Relaxed structures: TiVSi4

In TiVSi4, every V atom was replaced by Nb or Mo. Each began in the structure of TiVSi4, and the atoms and the lattice relaxed within its symmetry.

TiNbSi4 (P21/m), relaxed in r2SCAN (VASP):
{"group": "P2_1/m", "cell": {"a": 7.08, "b": 3.58, "c": 7.12, "beta": 104.35}, "sites": [["Nb", "2e", 0.303, 0.75, 0.2127], ["Si", "2e", 0.025, 0.25, 0.115], ["Si", "2e", 0.1235, 0.75, 0.5035], ["Si", "2e", 0.3729, 0.25, 0.5024], ["Si", "2e", 0.4671, 0.75, 0.8849], ["Ti", "2e", 0.1967, 0.25, 0.7893]]}

TiNbSi4 (P21/m), relaxed in PBEsol (VASP):
{"group": "P2_1/m", "cell": {"a": 7.026, "b": 3.576, "c": 7.06, "beta": 104.51}, "sites": [["Nb", "2e", 0.2103, 0.25, 0.3023], ["Si", "2e", 0.1186, 0.75, 0.0253], ["Si", "2e", 0.1186, 0.75, 0.5343], ["Si", "2e", 0.4959, 0.75, 0.8765], ["Si", "2e", 0.4975, 0.25, 0.6271], ["Ti", "2e", 0.2092, 0.25, 0.8029]]}

TiMoSi4 (P21/m), unstable to distortion according to a learned potential, relaxed in r2SCAN (VASP):
{"group": "P2_1/m", "cell": {"a": 7.007, "b": 3.523, "c": 7.133, "beta": 103.81}, "sites": [["Mo", "2e", 0.3123, 0.75, 0.2318], ["Si", "2e", 0.0328, 0.25, 0.1154], ["Si", "2e", 0.1242, 0.75, 0.5037], ["Si", "2e", 0.3735, 0.25, 0.5022], ["Si", "2e", 0.4706, 0.75, 0.8842], ["Ti", "2e", 0.1961, 0.25, 0.7888]]}

TiMoSi4 (P21/m), unstable to distortion according to a learned potential, relaxed in PBEsol (VASP):
{"group": "P2_1/m", "cell": {"a": 6.975, "b": 3.529, "c": 7.032, "beta": 104.1}, "sites": [["Mo", "2e", 0.3105, 0.75, 0.2274], ["Si", "2e", 0.0322, 0.25, 0.1187], ["Si", "2e", 0.1245, 0.75, 0.5047], ["Si", "2e", 0.3731, 0.25, 0.5015], ["Si", "2e", 0.4696, 0.75, 0.8813], ["Ti", "2e", 0.1972, 0.25, 0.7901]]}

TiNbSi4 (P21/m), held on the lattice of TiVSi4, relaxed in r2SCAN (VASP):
{"group": "P2_1/m", "cell": {"a": 6.812, "b": 3.55, "c": 6.93, "beta": 104.72}, "sites": [["Nb", "2e", 0.2079, 0.25, 0.3017], ["Si", "2e", 0.1193, 0.75, 0.0253], ["Si", "2e", 0.1194, 0.75, 0.5347], ["Si", "2e", 0.4945, 0.75, 0.8766], ["Si", "2e", 0.4976, 0.25, 0.6278], ["Ti", "2e", 0.2062, 0.25, 0.8022]]}

TiNbSi4 (P21/m), held on the lattice of TiVSi4, relaxed in PBEsol (VASP):
{"group": "P2_1/m", "cell": {"a": 6.741, "b": 3.548, "c": 6.91, "beta": 104.84}, "sites": [["Nb", "2e", 0.2061, 0.25, 0.3013], ["Si", "2e", 0.1225, 0.75, 0.0257], ["Si", "2e", 0.1226, 0.75, 0.5359], ["Si", "2e", 0.4939, 0.75, 0.8765], ["Si", "2e", 0.4976, 0.25, 0.6279], ["Ti", "2e", 0.205, 0.25, 0.802]]}
